Ta3GaC (Cmcm)

The starting structure is a calculated one from the Alexandria database (agm003717636).

Structure relaxed by r2SCAN in our DFT code. Relaxed separately: the hybrid HSE06 (our DFT code), PBEsol (our DFT code) and the machine-learned potential PET-OMAD-S.

Computing times, on virtual CPUs of a shared Intel Xeon server
Method | k-points | One run
r2SCAN (our DFT code) | 11×11×4 | 2.9 min on 1 CPU
PBEsol (our DFT code) | 11×11×4 | 97 s on 1 CPU
r2SCAN+SOC (our DFT code) | 11×11×4 | 2.4 min on 4 CPUs
OFR2 (VASP) | 11×11×4 | not given
HSE06 (our DFT code) | 10×10×4 | 2 min on 8 CPUs
HSE03 (our DFT code) | 10×10×4 | 93 s on 8 CPUs
PET-OMAD-S | n/a | under 1 s on 1 CPU
One run is the wall time to compute the 10-atom cell from scratch, at fixed geometry with those k-points, plus any analysis of its bands, orbitals and charges, which differs between methods.

The formation energy's elemental references include diamond-cubic C. HSE06 tends to make a metal's bands too wide and its moments too large, so a GGA is often nearer to measurement. The density of states is a broadened average over interpolated bands, and can be 20% or more from the value at the Fermi level itself.

Property | Method and value
Formation energy (eV/atom) | r2SCAN gives −0.577, HSE06 gives −0.619, PBEsol gives −0.543, PET-OMAD-S gives −0.547
Volume per atom (Å³) | r2SCAN gives 14.58, HSE06 gives 14.57, PBEsol gives 14.39, PET-OMAD-S gives 14.41
Bulk modulus (GPa) | PBEsol gives 233, PET-OMAD-S gives 206
Density of states at E_F (states/eV per atom) | r2SCAN gives 0.36, HSE06 gives 0.27, PBEsol gives 0.38
Shear modulus (GPa) | PBEsol gives 109, PET-OMAD-S gives 102
Debye temperature from elasticity (K) | PBEsol gives 376, PET-OMAD-S gives 363

It has no band gap in r2SCAN, and the states at the Fermi level are mainly Ta d. It has none in HSE06 or HSE03 either.

At 0 K, r2SCAN finds no imaginary vibration at the zone centre.

data_Ta3GaC
_symmetry_space_group_name_H-M 'Cmcm'
_symmetry_Int_Tables_number 63
_cell_length_a 3.228
_cell_length_b 10.803
_cell_length_c 8.361
_cell_angle_alpha 90
_cell_angle_beta 90
_cell_angle_gamma 90
loop_
_atom_site_label
_atom_site_fract_x
_atom_site_fract_y
_atom_site_fract_z
C1 0 0 0
Ga1 0 0.2574 0.25
Ta1 0 0.0493 0.75
Ta2 0 0.6335 0.0505